Relaxed structures: AuTe2Cl

Films of AuTe2Cl with (010) faces were cut to different thicknesses. Each has the bulk's composition, and bare surfaces. Indices refer to the conventional cell of the ordered crystal (Cm). The in-plane lattice was held at the bulk's, and all atoms relaxed.

AuTe2Cl (Cm), relaxed in r2SCAN (VASP):
{"group": "Cm", "cell": {"a": 12.548, "b": 4.002, "c": 4.804, "beta": 105.73}, "sites": [["Au", "2a", 0.4999, 0.5, 0.9973], ["Cl", "2a", 0.2406, 0, 0.9043], ["Te", "2a", 0.088, 0.5, 0.3593], ["Te", "2a", 0.409, 0, 0.6348]]}

AuTe2Cl (Cm), relaxed in PBEsol (Quantum ESPRESSO):
{"group": "Cm", "cell": {"a": 12.242, "b": 4.015, "c": 4.735, "beta": 107.44}, "sites": [["Au", "2a", 0.0019, 0, 0.0021], ["Cl", "2a", 0.2334, 0, 0.8912], ["Te", "2a", 0.0937, 0.5, 0.374], ["Te", "2a", 0.4085, 0, 0.6284]]}

The (010) surface of AuTe2Cl (Cm), 4.0 Å film, relaxed in r2SCAN (VASP):
8
Lattice="12.1588 -0.1253 0 -0.5041 4.7771 0 0 0 15.0111" pbc="T T F"
Cl 3.266 1.373 5.354
Te 0.759 3.837 6.557
Te 11.546 1.251 6.707
Au 5.022 1.24 6.863
Au 10.849 3.566 8.148
Te 5.214 3.702 8.304
Te 7.09 1.386 8.454
Cl 9.093 3.698 9.657

The (010) surface of AuTe2Cl (Cm), 4.0 Å film, relaxed in PBEsol (Quantum ESPRESSO):
8
Lattice="11.7295 0.0078 0 -0.4346 4.7144 0 0 0 15.0111" pbc="T T F"
Cl 3.144 1.368 5.357
Te 0.829 3.805 6.457
Te 11.13 1.356 6.641
Au 4.848 1.302 6.921
Au 10.496 3.663 8.09
Te 5.048 3.709 8.37
Te 6.911 1.452 8.554
Cl 8.792 3.729 9.654

The (010) surface of AuTe2Cl (Cm), 6.0 Å film, relaxed in r2SCAN (VASP):
12
Lattice="12.1588 -0.1253 0 -0.5041 4.7771 0 0 0 17.0222" pbc="T T F"
Cl 3.329 1.373 5.399
Te 0.728 3.597 6.321
Te 11.446 1.197 6.368
Au 5.098 1.453 6.891
Au 0.249 0.04 8.511
Te 7.096 0.989 8.511
Cl 8.647 3.147 8.511
Te 4.585 3.683 8.511
Au 5.098 1.453 10.131
Te 11.446 1.197 10.654
Te 0.728 3.597 10.701
Cl 3.329 1.373 11.623

The (010) surface of AuTe2Cl (Cm), 6.0 Å film, relaxed in PBEsol (Quantum ESPRESSO):
12
Lattice="11.7295 0.0078 0 -0.4346 4.7144 0 0 0 17.0222" pbc="T T F"
Cl 3.124 1.357 5.409
Te 0.794 3.627 6.28
Te 11.045 1.341 6.37
Au 4.883 1.432 6.904
Au 0.275 0.071 8.511
Te 6.924 1.014 8.511
Cl 8.492 3.203 8.511
Te 4.471 3.689 8.511
Au 4.883 1.432 10.118
Te 11.045 1.341 10.652
Te 0.794 3.627 10.742
Cl 3.124 1.357 11.613

The (010) surface of AuTe2Cl (Cm), 8.0 Å film, relaxed in r2SCAN (VASP):
16
Lattice="12.1588 -0.1253 0 -0.5041 4.7771 0 0 0 19.0332" pbc="T T F"
Cl 4.157 1.024 5.536
Te 0.026 1.313 6.024
Te 1.733 3.37 6.576
Au 3.963 2.116 7.615
Cl 8.541 3.704 8.086
Au -0.108 4.592 8.199
Te 6.155 0.782 8.545
Te 10.387 0.949 9.166
Te 4.055 3.4 9.867
Te -0.176 3.233 10.488
Au 6.224 2.14 10.835
Cl 2.714 1.379 10.947
Au 9.79 4.442 11.418
Te 8.064 0.919 12.458
Te 5.853 3.639 13.009
Cl 9.985 3.35 13.497

The (010) surface of AuTe2Cl (Cm), 8.0 Å film, relaxed in PBEsol (Quantum ESPRESSO):
16
Lattice="11.7295 0.0078 0 -0.4346 4.7144 0 0 0 19.0332" pbc="T T F"
Cl 4.051 0.893 5.546
Te -0.089 1.331 6.049
Te 1.695 3.392 6.445
Au 3.878 2.135 7.535
Au -0.024 4.559 8.19
Cl 8.191 3.71 8.275
Te 6.067 0.849 8.551
Te 10.052 1.145 9.279
Te 3.97 3.498 9.755
Te -0.015 3.202 10.483
Cl 2.543 1.349 10.759
Au 6.058 2.206 10.843
Au 9.526 4.496 11.498
Te 7.777 1.039 12.588
Te 5.558 3.693 12.984
Cl 9.699 3.254 13.487
